Cubic MgYCo4 from first principles

This crystal was derived from MgYCu4 (F-43m) by replacing Cu by Co.

r2SCAN: meta-GGA DFT (VASP), gave the structure
PBEsol: plane-wave DFT (GPAW), relaxed for itself
SevenNet-l3i5: machine-learned potential, relaxed for itself
LAK: meta-GGA DFT (VASP), at the r2SCAN geometry

Computing times, on virtual CPUs of a shared Intel Xeon server
Method | k-points | One run
r2SCAN (VASP) | 9×9×9 | not given
r2SCAN (GPAW) | 9×9×9 | 1.9 min on 8 CPUs
PBEsol (GPAW) | 9×9×9 | 93 s on 4 CPUs
LAK (VASP) | 9×9×9 | not given
r2SCAN-L (VASP) | 9×9×9 | not given
SevenNet-l3i5 | n/a | 1 s on 1 CPU
PBEsol+DMFT (w2dynamics) | 10×10×10 | not given
One run is the wall time to compute the 6-atom cell from scratch, at fixed geometry with those k-points, plus any analysis of its bands, orbitals and charges, which differs between methods. DMFT's k-points and times are for primitive cells, which can have fewer atoms, and one run covers its bands and all the iterations of its loop.

r2SCAN tends to overstate a metal's moments. The density of states is a broadened average over interpolated bands, and can be 20% or more from the value at the Fermi level itself. Bulk MgYCo4 was computed with parallel spins. At its relaxed geometry under PBEsol, one antiparallel start ends about 70 meV per magnetic atom higher, and no other order was tried. That test may not hold for r2SCAN, which finds much larger moments.

Formation energy (eV/atom): r2SCAN gives −0.103, PBEsol gives −0.141, SevenNet-l3i5 gives −0.160
Spin moment per atom (μB): r2SCAN gives 0.92, PBEsol gives 0.77, LAK gives 1.01
Volume per atom (Å³): r2SCAN gives 14.37, PBEsol gives 13.82, SevenNet-l3i5 gives 14.44
Bulk modulus (GPa): SevenNet-l3i5 gives 107
Density of states within 0.4 eV of E_F (states/eV per atom): r2SCAN gives 0.91, PBEsol gives 1.16, LAK gives 0.83

It has no band gap in r2SCAN, and the states at the Fermi level are mainly Co d. Dynamical mean-field theory (PBEsol+DMFT in w2dynamics; U = 7.3 eV and J = 0.88 eV on Co d) describes the paramagnet at 600 K. Such results depend on U and J. The paramagnet is a Fermi liquid. It has a mass enhancement of 2.0 and no large unscreened d moment.

The measured ordered moment of Co is 1 μB (Shiotani et al., 2023; it includes the orbital moment), while r2SCAN gives 1.65 μB.

At 0 K, SevenNet-l3i5 finds no imaginary vibration in a supercell of 48 atoms.

{"space_group": "F-43m (No. 216)", "abc_angstrom": [7.013, 7.013, 7.013], "angles": [90, 90, 90], "sites": [["Mg", "4c", 0.25, 0.25, 0.25], ["Co", "16e", 0.1251, 0.1251, 0.6251], ["Y", "4a", 0, 0, 0]]}